Relaxed structures: RuCoNi

Films of RuCoNi with (010) faces were cut to different thicknesses. Each has the bulk's composition, and bare surfaces. Indices refer to the conventional cell of the ordered crystal (P21/m). On the hexagonal axes of the simpler crystal in which Co and Ru aren't told apart, (010) is of the type {11-20}. The in-plane lattice was held at the bulk's, and all atoms relaxed.

The (010) surface of RuCoNi (P21/m), 3.8 Å film, spin-polarized, relaxed in PBEsol:
9
Lattice="6.1721 0 0 -0.0182 4.3456 0 0 0 15.5556" pbc="T T F"
Ni 0.035 1.112 6.63
Co 4.07 2.513 6.629
Ru 2.039 3.963 6.585
Ru 4.125 0.338 7.778
Co 2.069 1.859 7.778
Ni 6.121 3.254 7.778
Ni 0.035 1.112 8.925
Co 4.07 2.513 8.927
Ru 2.039 3.963 8.97

The (010) surface of RuCoNi (P21/m), 5.1 Å film, spin-polarized, relaxed in PBEsol:
12
Lattice="6.1721 0 0 -0.0182 4.3456 0 0 0 16.8334" pbc="T T F"
Co 4.065 2.501 6.646
Ru 2.033 3.98 6.621
Ni 0.019 1.081 6.674
Ru 4.127 0.34 7.708
Co 2.051 1.845 7.743
Ni 6.12 3.226 7.696
Ni 0.034 1.119 9.137
Co 4.103 2.501 9.09
Ru 2.026 4.006 9.125
Ru 4.121 0.365 10.212
Co 2.089 1.844 10.188
Ni 6.135 3.264 10.16

The (010) surface of RuCoNi (P21/m), 6.4 Å film, spin-polarized, relaxed in PBEsol:
15
Lattice="6.1721 0 0 -0.0182 4.3456 0 0 0 18.1112" pbc="T T F"
Co 4.086 2.495 6.642
Ru 2.04 3.985 6.574
Ni 0.025 1.112 6.677
Ru 4.108 0.336 7.72
Co 2.073 1.85 7.75
Ni 6.13 3.257 7.744
Ni 0.03 1.127 9.056
Co 4.084 2.505 9.056
Ru 2.029 3.961 9.056
Ru 4.108 0.336 10.391
Co 2.073 1.85 10.361
Ni 6.13 3.257 10.367
Ni 0.025 1.112 11.434
Co 4.086 2.495 11.469
Ru 2.04 3.985 11.537
